Orthorhombic K2CoFeF7 from first principles

The starting structure is that of Na2NiVF7 (Imma), with Ni replaced by Co, Na replaced by K, and V replaced by Fe.

Method
VASP relaxed the atoms and the lattice in PBE+U, with PBE PAW potentials (F, K_sv, Fe_pv, Co), a 520 eV cutoff, Gaussian smearing of 0.05 eV, U = 5.3 eV on Fe d, U = 3.32 eV on Co d and 4×4×4 k-points along the computed cell's own vectors. r2SCAN was run once at that geometry, with no U, from the same starting spins. The spins are collinear and spin–orbit coupling is left out, so no moment has an orbital part. An atom's moment is the part within a sphere round it, so the atoms' moments needn't add up to the cell's. In a test, such moments on V to Ni lay typically 0.2 to 0.4 μB from measured ordered moments. In a test, a search of spin orders like the one below ended with antiparallel spins for three in four known antiferromagnets, and with parallel ones for seven in eight ferromagnets.

Computing times, on virtual CPUs of a shared Intel Xeon server
Method | k-points | Work | Runs | Total CPU time
PBE+U (VASP) | 4×4×4 | 1 cell of 22 atoms, relaxed | 18 | 49 h
r2SCAN (VASP) | 4×4×4 | 1 cell of 22 atoms, fixed geometry | 1 | 3.8 h
A total includes any relaxation, mostly from another method's geometry, and further runs for band edges, spin states, other properties or references, whose cells and meshes can differ.

The PBE+U formation energy is against the pure elements, each relaxed by the same method but with no U on Fe or Co. It includes the fitted corrections of Wang et al. (2021) that the Materials Project uses: −0.462 eV for each F, −2.256 eV for each Fe and −1.638 eV for each Co. In a test on known compounds, such values lay typically 0.05 eV per atom from measured enthalpies, and over 0.18 in one case of ten. It doesn't show whether the crystal is stable against other compounds.

Structure
The crystal is orthorhombic, Imma (No. 74), with a = 7.643 Å, b = 10.769 Å, c = 8.081 Å. These and the sites are of the conventional cell, and the computed one has 22 atoms.

Element | Site | Position | Spin moment in PBE+U (μB) | Spin moment in r2SCAN (μB)
F | 4e | 0, 1/4, 0.1509 | −0.05 | −0.07
F | 8h | 0, 0.0880, 0.7086 | 0.08 | 0.10
F | 16j | 0.3133, 0.1145, 0.0762 | 0.05 | 0.06
K | 4d | 1/4, 1/4, 3/4 | 0.00 | 0.00
K | 4a | 0, 0, 0 | 0.00 | 0.00
Fe | 4b | 0, 0, 1/2 | 4.42 | 4.27
Co | 4c | 1/4, 1/4, 1/4 | −2.79 | −2.74

Results
Property | Method and value
Net spin moment of the 22-atom cell | PBE+U gives 4.00 μB, r2SCAN gives 4.01 μB
Formation energy | PBE+U gives −2.788 eV/atom
Volume | PBE+U gives 15.12 Å³ per atom

In PBE+U the state given has antiparallel spins that don't cancel, and a gap at the computed k-points. Its spins started with sizes of 5 μB on Fe and 4 μB on Co. The crystal was first relaxed from a start with parallel spins, and two other patterns of signs were then tried at that geometry. The lower lay 37 meV per atom of Co or Fe below the first state, so it was relaxed in its turn and is the one given. The first had parallel spins, with a net moment of 16.00 μB for this cell. An order that wasn't tried may lie lower. The relaxation kept the symmetry of the atoms and their starting spins. Any distortions of under 0.02 Å were then averaged out.